Relaxed structures: HfPtSi

Films of HfPtSi with (110) faces were cut to different thicknesses. Each has the bulk's composition, and bare surfaces. Indices refer to the conventional cell of the ordered crystal (F-43m). The in-plane lattice was held at the bulk's, and all atoms relaxed.

The (110) surface of HfPtSi (F-43m), 4.3 Å film, relaxed in PBE (VASP):
6
Lattice="4.3107 0 0 0 6.0963 0 0 0 15.1583" pbc="T T F"
Si 2.155 0.032 6.533
Pt 0 4.606 6.504
Hf 2.155 2.982 6.604
Si 0 3.08 8.625
Hf 0 6.03 8.554
Pt 2.155 1.558 8.655

The (110) surface of HfPtSi (F-43m), 6.5 Å film, relaxed in PBE (VASP):
9
Lattice="4.3107 0 0 0 6.0963 0 0 0 17.3167" pbc="T T F"
Hf 2.155 3.006 6.438
Si 2.155 5.969 6.603
Pt 0 4.554 6.652
Hf 0 0.139 8.658
Pt 2.155 1.687 8.658
Si 0 3.123 8.658
Pt 0 4.554 10.664
Si 2.155 5.969 10.714
Hf 2.155 3.006 10.879

The (110) surface of HfPtSi (F-43m), 8.6 Å film, relaxed in PBE (VASP):
12
Lattice="4.3107 0 0 0 6.0963 0 0 0 19.475" pbc="T T F"
Hf 2.155 2.967 6.45
Pt 0 4.529 6.643
Si 2.155 5.955 6.615
Si 0 3.101 8.643
Hf 0 0.099 8.653
Pt 2.155 1.638 8.67
Si 2.155 0.053 10.832
Hf 2.155 3.147 10.822
Pt 0 4.686 10.805
Pt 2.155 1.481 12.832
Si 0 2.907 12.86
Hf 0 6.015 13.025

The (110) surface of HfPtSi (F-43m), 10.8 Å film, relaxed in PBE (VASP):
15
Lattice="4.3107 0 0 0 6.0963 0 0 0 21.6333" pbc="T T F"
Hf 2.155 2.95 6.446
Pt 0 4.511 6.647
Si 2.155 5.937 6.617
Hf 0 0.076 8.659
Pt 2.155 1.627 8.665
Si 0 3.087 8.651
Si 2.155 0.063 10.817
Hf 2.155 3.13 10.817
Pt 0 4.627 10.817
Hf 0 0.076 12.974
Pt 2.155 1.627 12.968
Si 0 3.087 12.982
Pt 0 4.511 14.986
Si 2.155 5.937 15.017
Hf 2.155 2.95 15.187
